Relaxed structures: Sn3SbBi3

One point defect at a time was put into Sn3SbBi3: Sn vacancy (site 2 of 3); Bi vacancy (next to 2 Bi, 1 Sb and 3 Sn); Bi interstitial. The perfect cell has 28 atoms. Its lattice was held, and the atoms relaxed.

Sn3SbBi3 (P-1), relaxed in PBEsol:
{"group": "P-1", "cell": {"a": 6.971, "b": 7.026, "c": 9.275, "alpha": 90.04, "beta": 106.67, "gamma": 102.66}, "sites": [["Bi", "2i", 0.2495, 0.7687, 0.9885], ["Bi", "2i", 0.3216, 0.9275, 0.5814], ["Bi", "2i", 0.4711, 0.3794, 0.7163], ["Sb", "2i", 0.0963, 0.3312, 0.8479], ["Sn", "2i", 0.0563, 0.081, 0.2975], ["Sn", "2i", 0.1641, 0.507, 0.4238], ["Sn", "2i", 0.3664, 0.2, 0.1283]]}

A neutral Sn vacancy (site 2 of 3) in Sn3SbBi3 (P-1), 28-atom cell, relaxed in PBEsol:
27
Lattice="-5.4537 -6.838 0.0604 4.4822 -0.6782 8.7734 -8.4862 6.8831 0.214" pbc="T T T"
Bi -4.81 -1.517 0.167
Bi -11.843 -1.492 0.412
Sb -7.575 -2.48 1.342
Sn -4.857 1.361 1.399
Sb -9.375 4.51 1.497
Sn -11.983 1.433 1.65
Sn -0.653 0.344 2.377
Sn -7.462 0.29 2.618
Bi -3.534 -2.715 2.857
Bi -4.882 4.112 2.881
Sn -7.778 3.185 3.713
Bi -3.262 0.38 3.987
Bi -10.254 0.301 4.104
Bi -6.157 -1.346 4.947
Bi 0.759 -0.84 4.941
Sn -2.846 3.156 5.226
Sn -1.73 -3.777 5.334
Bi -4.669 -4.633 6.085
Bi -5.993 1.951 6.197
Sn -1.996 -0.942 6.51
Sn -8.85 -0.944 6.619
Sn 2.468 -2.134 7.346
Sb -0.15 -5.083 7.567
Sn -4.549 -1.998 7.807
Sb -1.908 1.822 7.787
Bi 2.279 0.91 8.554
Bi -4.678 0.91 8.872

A neutral Sn vacancy (site 2 of 3) in Sn3SbBi3 (P-1), 28-atom cell, relaxed in r2SCAN:
27
Lattice="-5.5639 -6.9156 0.0525 4.5339 -0.644 8.8656 -8.5519 6.8772 0.2262" pbc="T T T"
Bi -4.946 -1.582 0.118
Bi -11.926 -1.625 0.299
Sb -7.737 -2.34 1.221
Sn -4.987 1.269 1.354
Sn -12.187 1.355 1.607
Sb -9.414 4.535 1.624
Sn -0.516 0.284 2.586
Bi -3.545 -2.779 2.731
Sn -7.545 0.297 2.797
Bi -4.958 4.056 2.8
Sn -7.786 3.202 3.845
Bi -3.201 0.417 3.921
Bi -10.423 0.171 4.07
Bi -6.416 -1.595 4.98
Bi 0.831 -0.791 5.109
Sn -1.804 -3.897 5.302
Sn -3.005 3.124 5.273
Bi -4.581 -4.774 6.378
Sn -2.042 -1.013 6.415
Bi -6.094 2.133 6.472
Sn -8.994 -0.971 6.614
Sb -0.232 -5.145 7.579
Sn 2.596 -2.035 7.584
Sn -4.665 -1.878 7.771
Sb -1.977 1.778 7.817
Bi 2.291 1.016 8.859
Bi -4.666 0.917 8.981

A neutral Bi vacancy (next to 2 Bi, 1 Sb and 3 Sn) in Sn3SbBi3 (P-1), 28-atom cell, relaxed in PBEsol:
27
Lattice="-5.4537 -6.838 0.0604 4.4822 -0.6782 8.7734 -8.4862 6.8831 0.214" pbc="T T T"
Bi -8.959 1.497 0.338
Sn -12.187 1.252 1.013
Sn -4.987 1.436 1.112
Sb -8.922 4.43 1.617
Sb -7.314 -2.304 1.765
Bi -3.3 -2.964 2.477
Sn -0.486 0.396 2.578
Bi -4.959 4.277 2.587
Sn -7.287 0.549 2.968
Bi -3.402 0.136 3.637
Bi -10.37 0.492 3.738
Sn -5.907 -3.747 4.139
Sn -7.545 3.452 4.133
Sn -3.292 2.972 5.036
Bi 0.955 -0.621 5.222
Bi -5.975 -0.858 5.438
Sn -3.245 -4.308 5.858
Sn -1.98 -1.287 6.04
Sn -9.027 -0.918 6.17
Bi -5.913 2.21 6.576
Sb -0.426 -4.963 7.154
Sb -2.045 1.485 7.414
Sn 2.664 -1.844 7.755
Sn -4.267 -2.155 7.968
Bi -7.3 -2.401 8.654
Bi -0.293 -2.221 8.814
Bi -3.076 -5.689 8.871

A neutral Bi interstitial in Sn3SbBi3 (P-1), 28-atom cell, relaxed in PBEsol:
29
Lattice="-5.4537 -6.838 0.0604 4.4822 -0.6782 8.7734 -8.4862 6.8831 0.214" pbc="T T T"
Bi -2.044 1.225 0.119
Bi -8.808 1.391 0.352
Sb -7.196 -2.278 1.37
Sn -11.741 1.959 1.385
Sb -8.363 4.28 1.379
Sn -5.165 1.599 1.51
Bi -2.67 -1.913 2.407
Sn 0.039 0.19 2.433
Bi -4.732 4.417 2.783
Sn -7.415 0.159 3.045
Sn -2.409 2.096 3.085
Bi -5.065 -3.57 3.628
Bi -10.365 0.629 3.98
Sn -7.324 3.11 4.021
Bi -4.228 0.053 4.393
Sn -1.642 -3.463 5.101
Bi 1.069 -0.964 5.14
Bi -6.658 -1.626 5.599
Sn -3.717 3.202 5.638
Sn -1.837 -0.578 6.234
Bi -4.352 -4.79 6.415
Sn -9.376 -0.517 6.626
Bi -6.259 1.578 6.649
Sb -0.591 -4.707 7.723
Sn -4.013 -2.037 7.669
Sb -1.716 2.057 7.655
Sn -5.76 4.395 7.891
Bi -0.172 -1.759 8.756
Bi -6.945 -1.729 8.936
